Relaxed structures: AuCu3O8

Hydrostatic pressure was applied to AuCu3O8. The atoms and the lattice relaxed at each pressure.

AuCu3O8 (Amm2), unstable to distortion according to a learned potential, relaxed in PBE+D3(BJ) (VASP) (doubtful):
{"group": "Amm2", "cell": {"a": 9.167, "b": 2.903, "c": 9.904}, "sites": [["Au", "2a", 0, 0, 0.2059], ["Cu", "2b", 0.5, 0, 0.1179], ["Cu", "4c", 0.27, 0, 0.8391], ["O", "2a", 0, 0, 0.5694], ["O", "2a", 0, 0, 0.8452], ["O", "2b", 0.5, 0, 0.4912], ["O", "2b", 0.5, 0, 0.7376], ["O", "4c", 0.2228, 0, 0.2196], ["O", "4c", 0.2969, 0, 0.4577]]}

AuCu3O8 (Amm2), unstable to distortion according to a learned potential, relaxed in LDA (SIESTA) (doubtful: it relaxed to a cell whose proportions differ from the given one's by over 8%):
{"group": "Amm2", "cell": {"a": 8.369, "b": 2.938, "c": 9.388}, "sites": [["Au", "2a", 0, 0, 0.1761], ["Cu", "2b", 0.5, 0, 0.1409], ["Cu", "4c", 0.2703, 0, 0.8437], ["O", "2a", 0, 0, 0.5338], ["O", "2a", 0, 0, 0.8229], ["O", "2b", 0.5, 0, 0.5089], ["O", "2b", 0.5, 0, 0.7699], ["O", "4c", 0.2434, 0, 0.2092], ["O", "4c", 0.2851, 0, 0.4708]]}

AuCu3O8 (Amm2), at 2 GPa, relaxed in PBE+D3(BJ) (VASP):
{"group": "Amm2", "cell": {"a": 8.953, "b": 2.905, "c": 9.725}, "sites": [["Au", "2a", 0, 0, 0.1984], ["Cu", "2b", 0.5, 0, 0.1239], ["Cu", "4c", 0.2703, 0, 0.84], ["O", "2a", 0, 0, 0.5598], ["O", "2a", 0, 0, 0.8402], ["O", "2b", 0.5, 0, 0.4957], ["O", "2b", 0.5, 0, 0.7466], ["O", "4c", 0.2274, 0, 0.2157], ["O", "4c", 0.2925, 0, 0.462]]}

AuCu3O8 (Amm2), at 2 GPa, relaxed in LDA (SIESTA) (doubtful: it relaxed to a cell whose proportions differ from the given one's by over 8%):
{"group": "Amm2", "cell": {"a": 8.306, "b": 2.937, "c": 9.283}, "sites": [["Au", "2a", 0, 0, 0.1731], ["Cu", "2b", 0.5, 0, 0.1425], ["Cu", "4c", 0.2692, 0, 0.8446], ["O", "2a", 0, 0, 0.5295], ["O", "2a", 0, 0, 0.8216], ["O", "2b", 0.5, 0, 0.5094], ["O", "2b", 0.5, 0, 0.7731], ["O", "4c", 0.2449, 0, 0.2078], ["O", "4c", 0.2833, 0, 0.4731]]}

AuCu3O8 (Amm2), at 4 GPa, relaxed in PBE+D3(BJ) (VASP):
{"group": "Amm2", "cell": {"a": 8.81, "b": 2.906, "c": 9.586}, "sites": [["Au", "2a", 0, 0, 0.1931], ["Cu", "2b", 0.5, 0, 0.1279], ["Cu", "4c", 0.2701, 0, 0.8408], ["O", "2a", 0, 0, 0.553], ["O", "2a", 0, 0, 0.837], ["O", "2b", 0.5, 0, 0.4984], ["O", "2b", 0.5, 0, 0.7528], ["O", "4c", 0.2305, 0, 0.2129], ["O", "4c", 0.2895, 0, 0.4652]]}

AuCu3O8 (Amm2), at 4 GPa, relaxed in LDA (SIESTA):
{"group": "Amm2", "cell": {"a": 8.252, "b": 2.936, "c": 9.2}, "sites": [["Au", "2a", 0, 0, 0.1705], ["Cu", "2b", 0.5, 0, 0.144], ["Cu", "4c", 0.2681, 0, 0.8452], ["O", "2a", 0, 0, 0.5258], ["O", "2a", 0, 0, 0.8203], ["O", "2b", 0.5, 0, 0.51], ["O", "2b", 0.5, 0, 0.776], ["O", "4c", 0.2464, 0, 0.2067], ["O", "4c", 0.2819, 0, 0.4747]]}

AuCu3O8 (Amm2), at 8 GPa, relaxed in PBE+D3(BJ) (VASP) (doubtful):
{"group": "Amm2", "cell": {"a": 8.627, "b": 2.904, "c": 9.374}, "sites": [["Au", "2a", 0, 0, 0.1862], ["Cu", "2b", 0.5, 0, 0.1328], ["Cu", "4c", 0.2692, 0, 0.842], ["O", "2a", 0, 0, 0.5438], ["O", "2a", 0, 0, 0.8331], ["O", "2b", 0.5, 0, 0.5013], ["O", "2b", 0.5, 0, 0.7611], ["O", "4c", 0.2346, 0, 0.2092], ["O", "4c", 0.2856, 0, 0.4697]]}

AuCu3O8 (Amm2), at 8 GPa, relaxed in LDA (SIESTA):
{"group": "Amm2", "cell": {"a": 8.177, "b": 2.931, "c": 9.062}, "sites": [["Au", "2a", 0, 0, 0.1674], ["Cu", "2b", 0.5, 0, 0.1457], ["Cu", "4c", 0.2668, 0, 0.8461], ["O", "2a", 0, 0, 0.5209], ["O", "2a", 0, 0, 0.8192], ["O", "2b", 0.5, 0, 0.5103], ["O", "2b", 0.5, 0, 0.7798], ["O", "4c", 0.2481, 0, 0.2052], ["O", "4c", 0.2799, 0, 0.4771]]}
